Relaxed structures: AuAl2

In AuAl2, a fraction x of the Au atoms was replaced by Pt. Every composition used one cell of 12 atoms with 4 of these sites, and the atoms and the lattice relaxed.

PtAu3Al8 (Pm-3m), relaxed in PBEsol (our DFT code):
{"group": "Pm-3m", "cell": {"a": 5.982}, "sites": [["Al", "8g", 0.2453, 0.2453, 0.2453], ["Au", "3c", 0, 0.5, 0.5], ["Pt", "1a", 0, 0, 0]]}

PtAu3Al8 (Pm-3m), relaxed in rMS-RPBEl (VASP):
{"group": "Pm-3m", "cell": {"a": 6.011}, "sites": [["Al", "8g", 0.2454, 0.2454, 0.2454], ["Au", "3c", 0, 0.5, 0.5], ["Pt", "1a", 0, 0, 0]]}

PtAu3Al8 (Pm-3m), relaxed in LAK (VASP):
{"group": "Pm-3m", "cell": {"a": 6.017}, "sites": [["Al", "8g", 0.2445, 0.2445, 0.2445], ["Au", "3c", 0, 0.5, 0.5], ["Pt", "1a", 0, 0, 0]]}

PtAu3Al8 (Pm-3m), relaxed in HSE06 (our DFT code):
{"group": "Pm-3m", "cell": {"a": 5.997}, "sites": [["Al", "8g", 0.2444, 0.2444, 0.2444], ["Au", "3c", 0, 0.5, 0.5], ["Pt", "1a", 0, 0, 0]]}

PtAuAl4 (P4/mmm), relaxed in LDA (VASP):
{"group": "P4/mmm", "cell": {"a": 4.144, "c": 6.045}, "sites": [["Al", "4i", 0, 0.5, 0.2401], ["Au", "1d", 0.5, 0.5, 0.5], ["Pt", "1a", 0, 0, 0]]}

PtAuAl4 (P4/mmm), relaxed in rMS-RPBEl (VASP):
{"group": "P4/mmm", "cell": {"a": 4.195, "c": 6.089}, "sites": [["Al", "4i", 0, 0.5, 0.24], ["Au", "1d", 0.5, 0.5, 0.5], ["Pt", "1a", 0, 0, 0]]}

PtAuAl4 (P4/mmm), relaxed in LAK (VASP):
{"group": "P4/mmm", "cell": {"a": 4.182, "c": 6.138}, "sites": [["Al", "4i", 0, 0.5, 0.2374], ["Au", "1d", 0.5, 0.5, 0.5], ["Pt", "1a", 0, 0, 0]]}

PtAuAl4 (P4/mmm), relaxed in HSE06 (our DFT code):
{"group": "P4/mmm", "cell": {"a": 4.16, "c": 6.141}, "sites": [["Al", "4i", 0, 0.5, 0.2374], ["Au", "1d", 0.5, 0.5, 0.5], ["Pt", "1a", 0, 0, 0]]}

PtAuAl4 (P4/mmm), relaxed in optB88-vdW (CP2K):
{"group": "P4/mmm", "cell": {"a": 4.223, "c": 6.077}, "sites": [["Al", "4i", 0, 0.5, 0.2405], ["Au", "1d", 0.5, 0.5, 0.5], ["Pt", "1a", 0, 0, 0]]}

Pt3AuAl8 (Pm-3m), relaxed in PBEsol (our DFT code):
{"group": "Pm-3m", "cell": {"a": 5.924}, "sites": [["Al", "8g", 0.2453, 0.2453, 0.2453], ["Au", "1b", 0.5, 0.5, 0.5], ["Pt", "3d", 0, 0, 0.5]]}

Pt3AuAl8 (Pm-3m), relaxed in rMS-RPBEl (VASP):
{"group": "Pm-3m", "cell": {"a": 5.954}, "sites": [["Al", "8g", 0.2455, 0.2455, 0.2455], ["Au", "1b", 0.5, 0.5, 0.5], ["Pt", "3d", 0, 0, 0.5]]}

Pt3AuAl8 (Pm-3m), relaxed in LAK (VASP):
{"group": "Pm-3m", "cell": {"a": 5.954}, "sites": [["Al", "8g", 0.245, 0.245, 0.245], ["Au", "1b", 0.5, 0.5, 0.5], ["Pt", "3d", 0, 0, 0.5]]}

Pt3AuAl8 (Pm-3m), relaxed in HSE06 (our DFT code):
{"group": "Pm-3m", "cell": {"a": 5.935}, "sites": [["Al", "8g", 0.245, 0.245, 0.245], ["Au", "1b", 0.5, 0.5, 0.5], ["Pt", "3d", 0, 0, 0.5]]}

PtAl2 (Fm-3m), relaxed in rMS-RPBEl (VASP):
{"group": "Fm-3m", "cell": {"a": 5.923}, "sites": [["Al", "8c", 0.25, 0.25, 0.25], ["Pt", "4a", 0, 0, 0]]}
